Pd4Se (Fdd2)

Pd4Se was derived from Pd4Te (Fdd2) by replacing Te by Se.

Method
Structure relaxed by r2SCAN in a DFT program. Also run on that structure: the hybrid HSE06. Relaxed separately: PBEsol and the machine-learned potential PET-OMAD-S.

Computing times, on virtual CPUs of a shared AMD EPYC server
Method | k-points | One run
r2SCAN | 8×8×8 | 3.9 min on 1 CPU
PBEsol | 8×8×8 | 2.5 min on 1 CPU
HSE06 | 8×8×8 | 2.1 min on 16 CPUs
PET-OMAD-S | n/a | under 1 s on 1 CPU
One run is the wall time to compute the 10-atom cell from scratch, at fixed geometry with those k-points, plus any analysis of its bands, orbitals and charges, which differs between methods.

A machine-learned potential finds that this structure, once disturbed, distorts and gains at least 46 meV per atom. HSE06 tends to make a metal's bands too wide and its moments too large, so a GGA is often nearer to measurement. The density of states is a broadened average over interpolated bands, and can be 20% or more from the value at the Fermi level itself.

Structure
The crystal is orthorhombic (Fdd2). Its primitive cell in POSCAR format:
Pd4Se
1.0
0 5.9141 2.7131
4.9764 0 2.7131
4.9764 5.9141 0
Pd Se
8 2
Direct
0.2756 0.7231 0.0946
0.7231 0.2756 0.9067
0.3433 0.1554 0.5269
0.1554 0.3433 0.9744
0.6894 0.3096 0.5473
0.3096 0.6894 0.4537
0.7963 0.7027 0.9404
0.7027 0.7963 0.5606
0.8886 0.8886 0.1114
0.1386 0.1386 0.3614

Stability
At 0 K, PET-OMAD-S finds it unstable, with imaginary vibration at the zone centre (down to 45i cm⁻¹).

Properties
Formation energy (eV/atom): r2SCAN gives −0.098, PBEsol gives −0.096, PET-OMAD-S gives −0.096
Volume per atom (Å³): r2SCAN gives 15.97, PBEsol gives 15.37, PET-OMAD-S gives 15.41
Density of states within 0.4 eV of E_F (states/eV per atom): r2SCAN gives 0.63, HSE06 gives 0.41, PBEsol gives 0.71

It has no band gap in r2SCAN, and the states at the Fermi level are mainly Pd d. It has none in HSE06 either.

Experiment
A sample of this composition has been made, with a cell that fits P-421c (quoted by Vymazalová et al., 2014).